Relaxed structures: In3AlSb4

A uniaxial stress strained In3AlSb4 along [100]. Positive strain is tensile. Indices refer to the conventional cell of the ordered crystal (Pm). On the hexagonal axes of the simpler crystal in which Al and In aren't told apart, [100] is of the type <10-10>. The atoms and the rest of the lattice relaxed, so that the only stress is the imposed one.

In3AlSb4 (Pm), relaxed in PBE (VASP):
{"group": "Pm", "cell": {"a": 7.979, "b": 4.604, "c": 15.177, "beta": 90.03}, "sites": [["Al", "1b", 0.1628, 0.5, 0.5047], ["Al", "1b", 0.8368, 0.5, 0.258], ["In", "1a", 0.3318, 0, 0.2605], ["In", "1a", 0.3333, 0, 0.7506], ["In", "1a", 0.6677, 0, 0.5017], ["In", "1a", 0.6677, 0, 0.0098], ["In", "1b", 0.165, 0.5, 0.0071], ["In", "1b", 0.8346, 0.5, 0.7546], ["Sb", "1a", 0.3218, 0, 0.5602], ["Sb", "1a", 0.3322, 0, 0.072], ["Sb", "1a", 0.6658, 0, 0.82], ["Sb", "1a", 0.6798, 0, 0.3126], ["Sb", "1b", 0.1542, 0.5, 0.3252], ["Sb", "1b", 0.168, 0.5, 0.8186], ["Sb", "1b", 0.835, 0.5, 0.0785], ["Sb", "1b", 0.8433, 0.5, 0.5659]]}

In3AlSb4 (Pm), -2% uniaxial strain along [100], relaxed in PBE (VASP):
{"group": "Pm", "cell": {"a": 7.82, "b": 4.642, "c": 15.219, "beta": 90.03}, "sites": [["Al", "1b", 0.1623, 0.5, 0.5047], ["Al", "1b", 0.8368, 0.5, 0.2577], ["In", "1a", 0.3312, 0, 0.2603], ["In", "1a", 0.3333, 0, 0.7499], ["In", "1a", 0.6677, 0, 0.5011], ["In", "1a", 0.6684, 0, 0.0096], ["In", "1b", 0.1656, 0.5, 0.0066], ["In", "1b", 0.8345, 0.5, 0.7543], ["Sb", "1a", 0.3183, 0, 0.5603], ["Sb", "1a", 0.3284, 0, 0.0724], ["Sb", "1a", 0.6698, 0, 0.8205], ["Sb", "1a", 0.683, 0, 0.3127], ["Sb", "1b", 0.1572, 0.5, 0.3257], ["Sb", "1b", 0.1725, 0.5, 0.8188], ["Sb", "1b", 0.8316, 0.5, 0.0789], ["Sb", "1b", 0.8394, 0.5, 0.5663]]}

In3AlSb4 (Pm), -1% uniaxial strain along [100], relaxed in PBE (VASP):
{"group": "Pm", "cell": {"a": 7.899, "b": 4.625, "c": 15.197, "beta": 90.03}, "sites": [["Al", "1b", 0.1628, 0.5, 0.5047], ["Al", "1b", 0.8364, 0.5, 0.2579], ["In", "1a", 0.3312, 0, 0.2605], ["In", "1a", 0.3328, 0, 0.7502], ["In", "1a", 0.6679, 0, 0.5014], ["In", "1a", 0.6686, 0, 0.0097], ["In", "1b", 0.1659, 0.5, 0.0068], ["In", "1b", 0.8341, 0.5, 0.7545], ["Sb", "1a", 0.3202, 0, 0.5602], ["Sb", "1a", 0.3306, 0, 0.0723], ["Sb", "1a", 0.6677, 0, 0.8202], ["Sb", "1a", 0.6812, 0, 0.3127], ["Sb", "1b", 0.1555, 0.5, 0.3254], ["Sb", "1b", 0.1701, 0.5, 0.8187], ["Sb", "1b", 0.8336, 0.5, 0.0787], ["Sb", "1b", 0.8414, 0.5, 0.5661]]}

In3AlSb4 (Pm), +1% uniaxial strain along [100], relaxed in PBE (VASP):
{"group": "Pm", "cell": {"a": 8.059, "b": 4.588, "c": 15.153, "beta": 90.03}, "sites": [["Al", "1b", 0.1632, 0.5, 0.5048], ["Al", "1b", 0.8364, 0.5, 0.2581], ["In", "1a", 0.3317, 0, 0.2607], ["In", "1a", 0.3331, 0, 0.7508], ["In", "1a", 0.6679, 0, 0.01], ["In", "1a", 0.6679, 0, 0.502], ["In", "1b", 0.1651, 0.5, 0.0074], ["In", "1b", 0.8345, 0.5, 0.7547], ["Sb", "1a", 0.3234, 0, 0.56], ["Sb", "1a", 0.334, 0, 0.0718], ["Sb", "1a", 0.6641, 0, 0.8197], ["Sb", "1a", 0.6781, 0, 0.3125], ["Sb", "1b", 0.1527, 0.5, 0.3249], ["Sb", "1b", 0.1661, 0.5, 0.8185], ["Sb", "1b", 0.8366, 0.5, 0.0783], ["Sb", "1b", 0.8451, 0.5, 0.5657]]}

In3AlSb4 (Pm), +2% uniaxial strain along [100], relaxed in PBE (VASP):
{"group": "Pm", "cell": {"a": 8.139, "b": 4.574, "c": 15.128, "beta": 90.03}, "sites": [["Al", "1b", 0.1636, 0.5, 0.5049], ["Al", "1b", 0.836, 0.5, 0.2583], ["In", "1a", 0.3314, 0, 0.2608], ["In", "1a", 0.3328, 0, 0.7511], ["In", "1a", 0.6681, 0, 0.0101], ["In", "1a", 0.6683, 0, 0.5022], ["In", "1b", 0.1653, 0.5, 0.0077], ["In", "1b", 0.8344, 0.5, 0.7549], ["Sb", "1a", 0.3249, 0, 0.5599], ["Sb", "1a", 0.3358, 0, 0.0716], ["Sb", "1a", 0.6626, 0, 0.8194], ["Sb", "1a", 0.6764, 0, 0.3123], ["Sb", "1b", 0.1512, 0.5, 0.3247], ["Sb", "1b", 0.1644, 0.5, 0.8184], ["Sb", "1b", 0.8381, 0.5, 0.0781], ["Sb", "1b", 0.8468, 0.5, 0.5656]]}

In3AlSb4 (Pm), +2% uniaxial strain along [100], other dimensions held, relaxed in PBE (VASP):
{"group": "Pm", "cell": {"a": 8.139, "b": 4.604, "c": 15.177, "beta": 90.03}, "sites": [["Al", "1b", 0.1632, 0.5, 0.5048], ["Al", "1b", 0.8362, 0.5, 0.2583], ["In", "1a", 0.3314, 0, 0.2608], ["In", "1a", 0.3329, 0, 0.7512], ["In", "1a", 0.668, 0, 0.0101], ["In", "1a", 0.6682, 0, 0.5022], ["In", "1b", 0.1653, 0.5, 0.0077], ["In", "1b", 0.8346, 0.5, 0.7549], ["Sb", "1a", 0.324, 0, 0.5599], ["Sb", "1a", 0.3349, 0, 0.0716], ["Sb", "1a", 0.6635, 0, 0.8195], ["Sb", "1a", 0.6772, 0, 0.3123], ["Sb", "1b", 0.152, 0.5, 0.3247], ["Sb", "1b", 0.1653, 0.5, 0.8184], ["Sb", "1b", 0.8374, 0.5, 0.0781], ["Sb", "1b", 0.8459, 0.5, 0.5656]]}
